Crystal record: TaV6N7 (R-3)

TaV6N7 was modelled from TaNb6N7 (R-3; itself made from NbN by substitution) by replacing Nb by V.

The geometry is from PBEsol (420 eV cutoff) under symmetry constraints. Values from the machine-learned potential MACE-MPA-0 follow a separate relaxation.

Computing times, on virtual CPUs of a shared Intel Xeon (Granite Rapids) server
Method | k-points | One run
PBEsol | 6×6×6 | 60 s on 1 CPU
r2SCAN | 6×6×6 | 50 s on 1 CPU
MACE-MPA-0 | n/a | under 1 s on 1 CPU
One run is the wall time to compute the 14-atom cell from scratch, at fixed geometry with those k-points, plus any analysis of its bands, orbitals and charges, which differs between methods.

A machine-learned potential finds that this structure, once disturbed, distorts and gains at least 11 meV per atom. The density of states is a broadened average over interpolated bands, and can be 20% or more from the value at the Fermi level itself.

data_TaV6N7
_symmetry_space_group_name_H-M 'R-3'
_symmetry_Int_Tables_number 148
_cell_length_a 7.775
_cell_length_b 7.775
_cell_length_c 7.103
_cell_angle_alpha 90
_cell_angle_beta 90
_cell_angle_gamma 120
loop_
_atom_site_label
_atom_site_fract_x
_atom_site_fract_y
_atom_site_fract_z
N1 0.1952 0.237 0.1693
N2 0 0 0.5
V1 0.1341 0.4298 0.0173
Ta1 0 0 0

Formation energy (eV/atom): PBEsol gives −1.172, MACE-MPA-0 gives −1.029
Volume per atom (Å³): PBEsol gives 8.85, MACE-MPA-0 gives 8.93
Bulk modulus (GPa): MACE-MPA-0 gives 222
Density of states within 0.4 eV of E_F (states/eV per atom): PBEsol gives 0.68

It has no band gap in PBEsol, and the states at the Fermi level are mainly V d.

At 0 K, MACE-MPA-0 finds a vibration that is very soft or unstable.